Crystal record: CoNiAs2 (Pmma)

The starting structure is that of NiAs (P6_3/mmc), with 1/2 of the Ni replaced by Co in one ordered arrangement.

How was it computed?
We optimised the atoms and lattice with plane-wave PBEsol in GPAW, keeping the symmetry. We then ran LAK (VASP) on the result. For comparison we relaxed it with the machine-learned potential PET-OMat-S and PBE (VASP).

Computing times, on virtual CPUs of a shared server
Method | k-points | One run
PBEsol (GPAW) | 7×10×6 | 2.7 min on 8 CPUs
PBE (VASP) | 7×10×6 | not given
LAK (VASP) | 7×10×6 | not given
PET-OMat-S | n/a | under 1 s on 1 CPU
One run is the wall time to compute the 8-atom cell from scratch, at fixed geometry with those k-points, plus any analysis of its bands, orbitals and charges, which differs between methods.

The density of states is a broadened average over interpolated bands, and can be 20% or more from the value at the Fermi level itself. The properties listed below are for a state with no moment on Co or Ni.

Where are the atoms?
The crystal is orthorhombic, Pmma (No. 51), with a = 4.944 Å, b = 3.570 Å, c = 6.167 Å. Its sites are Co 2d (0, 1/2, 1/2); Ni 2a (0, 0, 0); As 2f (3/4, 1/2, 0.172), 2e (1/4, 0, 0.339).

What is known of its stability?
At 0 K, PET-OMat-S finds no imaginary vibration in a supercell of 64 atoms.

What does the calculation predict?
Property | PBEsol | PET-OMat-S | LAK | PBE
Formation energy (eV/atom) | −0.315 | −0.266 | n/a | −0.270
Volume per atom (Å³) | 13.61 | 14.06 | n/a | 14.14
Bulk modulus (GPa) | n/a | 142 | n/a | n/a
Density of states within 0.4 eV of E_F (states/eV per atom) | 0.63 | n/a | 0.55 | 0.68

It has no band gap in PBEsol, and the states at the Fermi level are mainly Co d and Ni d.